Cs2Au2I5Br (Fmm2)

Cs2Au2I5Br was derived from CsAuBr3 (I4/mmm) by replacing 83.3% of the Br by I in an ordered pattern.

How was it computed?
We optimised the atoms and lattice with plane-wave PBE in GPAW, keeping the symmetry. We then ran the hybrid HSE06@PBE (GPAW) on the result. For comparison we relaxed it with the machine-learned potential SevenNet-l3i5.

Computing times, on virtual CPUs of a shared server
Method | k-points | One run
PBE (GPAW) | 5×5×5 | 5 min on 4 CPUs
r2SCAN (VASP) | 5×5×5 | not given
HSE06@PBE (GPAW) | 3×3×3 | 5.4 min on 4 CPUs
SevenNet-l3i5 | n/a | under 1 s on 1 CPU
One run is the wall time to compute the 10-atom cell from scratch, at fixed geometry with those k-points, plus any analysis of its bands, orbitals and charges, which differs between methods.

The HSE06@PBE k-mesh misses a band edge, which was reached by a step of 0.33 eV along the PBE bands. Spin-orbit coupling is left out of the properties listed below, though the crystal holds I. The formation energy's elemental references include the Br2 molecule and the I2 molecule. In PBE, the conduction edge lies off the points of symmetry and was only roughly located, which at times puts the electron mass 10% or more off.

Where are the atoms?
The crystal is orthorhombic (Fmm2). Its primitive cell in POSCAR format:
Cs2Au2I5Br
1.0
-4.1921 4.1921 6.2414
4.1921 -4.1921 6.2414
4.1749 4.1749 -6.2414
I Br Cs Au
5 1 2 2
Direct
0.2912 0.2912 0.0054
0.2269 0.7665 0.9934
0.7142 0.7142 0.0054
0.2228 0.2228 0.4456
0.7665 0.2269 0.9934
0.7802 0.7802 0.5603
0.2515 0.7515 0.5031
0.7515 0.2515 0.5031
0.9952 0.9952 0.9905
0.4999 0.4999 0.9997

What is known of its stability?
At 0 K, SevenNet-l3i5 finds a vibration that is very soft or unstable. Local-orbital PBEsol in the program SIESTA relaxes the crystal into a higher symmetry, or very nearly so.

What does the calculation predict?
Method | Band gap (eV) | Formation energy (eV/atom) | Volume per atom (Å³) | Harmonic-mean electron mass (m_e)
PBE | 0.66 | −0.876 | 43.69 | 0.237
HSE06@PBE | 1.10 | n/a | n/a | n/a
SevenNet-l3i5 | n/a | −0.863 | 42.98 | n/a

In PBE the gap is nearly direct; the valence edge is mainly I p and Au d; the conduction edge is mainly I p and Au d. In VASP, PBE gives a band gap of 0.78 eV and a harmonic-mean electron mass of 0.268 m_e.